Relaxed structures: CdO

Films of CdO were cut with (100), (110) or (101) faces. Each has the bulk's composition, and bare surfaces. The in-plane lattice was held at the bulk's, and all atoms relaxed.

CdO (I4/mcm), relaxed in HSE06 (our DFT code):
{"group": "I4/mcm", "cell": {"a": 7.628, "c": 4.719}, "sites": [["Cd", "8h", 0.1502, 0.3498, 0.5], ["O", "8h", 0.1472, 0.3528, 0]]}

CdO (I4/mcm), relaxed in LDA (CP2K):
{"group": "I4/mcm", "cell": {"a": 7.563, "c": 4.687}, "sites": [["Cd", "8h", 0.1517, 0.3483, 0.5], ["O", "8h", 0.1455, 0.3545, 0]]}

The (100) surface of CdO (I4/mcm), 7.6 Å film, relaxed in HSE06 (our DFT code):
16
Lattice="7.6283 0 0 0 4.7173 0 0 0 18.3768" pbc="T T F"
O 2.72 0 6.55
O 4.908 2.359 6.55
Cd 4.855 0 6.676
Cd 2.773 2.359 6.676
Cd 1.138 0 8.026
Cd 6.491 2.359 8.026
O 6.514 0 8.063
O 1.114 2.359 8.063
O 1.114 0 10.314
O 6.514 2.359 10.314
Cd 6.491 0 10.351
Cd 1.138 2.359 10.351
Cd 2.773 0 11.7
Cd 4.855 2.359 11.7
O 4.908 0 11.827
O 2.72 2.359 11.827

The (100) surface of CdO (I4/mcm), 7.6 Å film, relaxed in PBEsol (our DFT code):
16
Lattice="7.6097 0 0 0 4.6948 0 0 0 18.3768" pbc="T T F"
O 2.704 0 6.532
O 4.906 2.347 6.532
Cd 4.832 0 6.708
Cd 2.778 2.347 6.708
Cd 1.142 0 8.028
Cd 6.467 2.347 8.028
O 6.505 0 8.07
O 1.105 2.347 8.07
O 1.105 0 10.307
Cd 6.467 0 10.349
Cd 1.142 2.347 10.349
O 6.505 2.347 10.307
Cd 2.778 0 11.669
Cd 4.832 2.347 11.669
O 4.906 0 11.845
O 2.704 2.347 11.845

The (100) surface of CdO (I4/mcm), 7.6 Å film, relaxed in r2SCAN (our DFT code):
16
Lattice="7.6468 0 0 0 4.698 0 0 0 18.3768" pbc="T T F"
O 2.722 0 6.531
O 4.925 2.349 6.531
Cd 4.866 0 6.674
Cd 2.781 2.349 6.674
Cd 1.144 0 8.024
Cd 6.502 2.349 8.024
O 6.533 0 8.063
O 1.114 2.349 8.063
O 1.114 0 10.314
O 6.533 2.349 10.314
Cd 6.502 0 10.352
Cd 1.144 2.349 10.352
Cd 2.781 0 11.703
Cd 4.866 2.349 11.703
O 4.925 0 11.845
O 2.722 2.349 11.845

The (100) surface of CdO (I4/mcm), 7.6 Å film, relaxed in LDA (CP2K):
16
Lattice="7.5626 0 0 0 4.6872 0 0 0 18.3768" pbc="T T F"
O 2.69 0 6.536
O 4.872 2.344 6.536
Cd 4.814 0 6.705
Cd 2.748 2.344 6.705
Cd 1.146 0 8.034
Cd 6.417 2.344 8.034
O 6.471 0 8.08
O 1.091 2.344 8.08
O 1.091 0 10.297
Cd 6.417 0 10.343
Cd 1.146 2.344 10.343
O 6.471 2.344 10.297
Cd 2.748 0 11.672
Cd 4.814 2.344 11.672
O 4.872 0 11.84
O 2.69 2.344 11.84

The (110) surface of CdO (I4/mcm), 10.8 Å film, relaxed in HSE06 (our DFT code):
16
Lattice="5.8872 -0.0051 0 -1.8862 4.3238 0 0 0 21.6214" pbc="T T F"
Cd 2.472 1.078 6.541
O 1.529 3.24 6.503
O 1.011 0.441 8.1
O 3.933 1.716 8.1
Cd 0.056 2.598 8.073
Cd 3.002 3.883 8.073
Cd 2.472 1.078 9.74
O 1.529 3.24 9.702
O 2.472 1.078 11.919
Cd 1.529 3.24 11.882
Cd 0.999 0.436 13.548
Cd 3.945 1.721 13.548
O 0.068 2.603 13.521
O 2.99 3.878 13.521
O 2.472 1.078 15.118
Cd 1.529 3.24 15.081

The (110) surface of CdO (I4/mcm), 10.8 Å film, relaxed in PBEsol (our DFT code):
16
Lattice="5.8706 -0.0001 0 -1.8772 4.3032 0 0 0 21.6214" pbc="T T F"
Cd 2.466 1.076 6.547
O 1.527 3.227 6.509
O 1.009 0.44 8.111
O 3.923 1.711 8.111
Cd 0.058 2.586 8.078
Cd 2.997 3.869 8.078
Cd 2.466 1.076 9.744
O 1.527 3.227 9.702
O 2.466 1.076 11.919
Cd 1.527 3.227 11.877
Cd 0.996 0.435 13.543
Cd 3.936 1.717 13.543
O 0.07 2.592 13.51
O 2.985 3.863 13.51
O 2.466 1.076 15.112
Cd 1.527 3.227 15.074

The (110) surface of CdO (I4/mcm), 10.8 Å film, relaxed in r2SCAN (our DFT code):
16
Lattice="5.8953 0.009 0 -1.8785 4.3061 0 0 0 21.6214" pbc="T T F"
Cd 2.478 1.081 6.523
O 1.539 3.234 6.491
O 1.016 0.443 8.096
O 3.94 1.719 8.096
Cd 0.06 2.589 8.069
Cd 3.017 3.879 8.069
Cd 2.478 1.081 9.738
O 1.539 3.234 9.696
O 2.478 1.081 11.925
Cd 1.539 3.234 11.883
O 0.077 2.596 13.526
O 3.001 3.872 13.526
Cd 1 0.436 13.553
Cd 3.956 1.726 13.553
O 2.478 1.081 15.13
Cd 1.539 3.234 15.098

The (110) surface of CdO (I4/mcm), 10.8 Å film, relaxed in LDA (CP2K):
16
Lattice="5.8385 -0.0099 0 -1.8742 4.2962 0 0 0 21.6214" pbc="T T F"
Cd 2.451 1.069 6.544
O 1.514 3.217 6.548
O 1.015 0.443 8.127
O 3.886 1.695 8.127
Cd 0.041 2.575 8.1
Cd 2.986 3.86 8.1
O 1.514 3.217 9.699
Cd 2.451 1.069 9.759
O 2.451 1.069 11.922
Cd 1.514 3.217 11.863
Cd 0.978 0.427 13.522
Cd 3.923 1.712 13.522
O 0.078 2.591 13.494
O 2.949 3.844 13.494
O 2.451 1.069 15.073
Cd 1.514 3.217 15.078

The (101) surface of CdO (I4/mcm), 8.0 Å film, relaxed in HSE06 (our DFT code):
16
Lattice="5.8872 -0.0019 0 -0.9431 5.8111 0 0 0 19.8187" pbc="T T F"
O 0.859 2.894 6.654
Cd 1.842 4.628 6.878
O 3.463 0.669 7.366
Cd 4.852 2.381 7.351
Cd 1.89 1.848 8.429
O 3.372 3.61 8.448
Cd 3.503 5.621 9.322
O -0.068 1.553 9.365
O 2.891 1.053 10.454
Cd 4.264 2.794 10.496
Cd 0.933 0.758 11.39
O 4.395 4.806 11.371
Cd 3.858 0.223 12.467
O 5.247 1.936 12.453
Cd 0.038 3.789 12.941
O 1.021 5.523 13.165

The (101) surface of CdO (I4/mcm), 8.0 Å film, relaxed in PBEsol (our DFT code):
16
Lattice="5.8706 0 0 -0.9386 5.7951 0 0 0 19.8187" pbc="T T F"
O 0.883 2.86 6.639
Cd 1.822 4.612 6.927
O 3.476 0.666 7.375
Cd 4.859 2.399 7.377
Cd 1.892 1.822 8.432
O 3.362 3.589 8.457
Cd 3.514 5.606 9.317
O -0.063 1.563 9.378
O 2.879 1.037 10.441
Cd 4.233 2.789 10.502
Cd 0.924 0.777 11.387
O 4.386 4.805 11.362
Cd 3.827 0.201 12.442
O 5.211 1.934 12.444
Cd 0.055 3.783 12.892
O 0.994 5.535 13.179

The (101) surface of CdO (I4/mcm), 8.0 Å film, relaxed in r2SCAN (our DFT code):
16
Lattice="5.8953 0.0033 0 -0.9392 5.82 0 0 0 19.8187" pbc="T T F"
O 0.882 2.879 6.652
Cd 1.844 4.629 6.914
O 3.493 0.666 7.37
Cd 4.873 2.396 7.363
Cd 1.902 1.831 8.431
O 3.377 3.608 8.455
Cd 3.532 5.631 9.32
O -0.065 1.567 9.375
O 2.894 1.046 10.444
Cd 4.253 2.805 10.499
Cd 0.927 0.782 11.387
O 4.408 4.828 11.364
O 5.232 1.95 12.449
Cd 3.851 0.22 12.456
Cd 0.046 3.804 12.905
O 1.008 5.554 13.167

The (101) surface of CdO (I4/mcm), 8.0 Å film, relaxed in LDA (CP2K):
16
Lattice="5.8386 -0.0037 0 -0.9371 5.7629 0 0 0 19.8187" pbc="T T F"
O 0.884 2.825 6.645
Cd 1.806 4.59 6.929
O 3.458 0.671 7.398
Cd 4.82 2.407 7.368
Cd 1.863 1.796 8.442
O 3.322 3.561 8.458
Cd 3.506 5.564 9.312
O -0.078 1.567 9.386
O 2.877 1.016 10.432
Cd 4.194 2.779 10.506
Cd 0.936 0.788 11.377
O 4.378 4.781 11.361
O 5.18 1.909 12.42
Cd 3.818 0.173 12.451
Cd 0.056 3.756 12.89
O 0.978 5.521 13.173
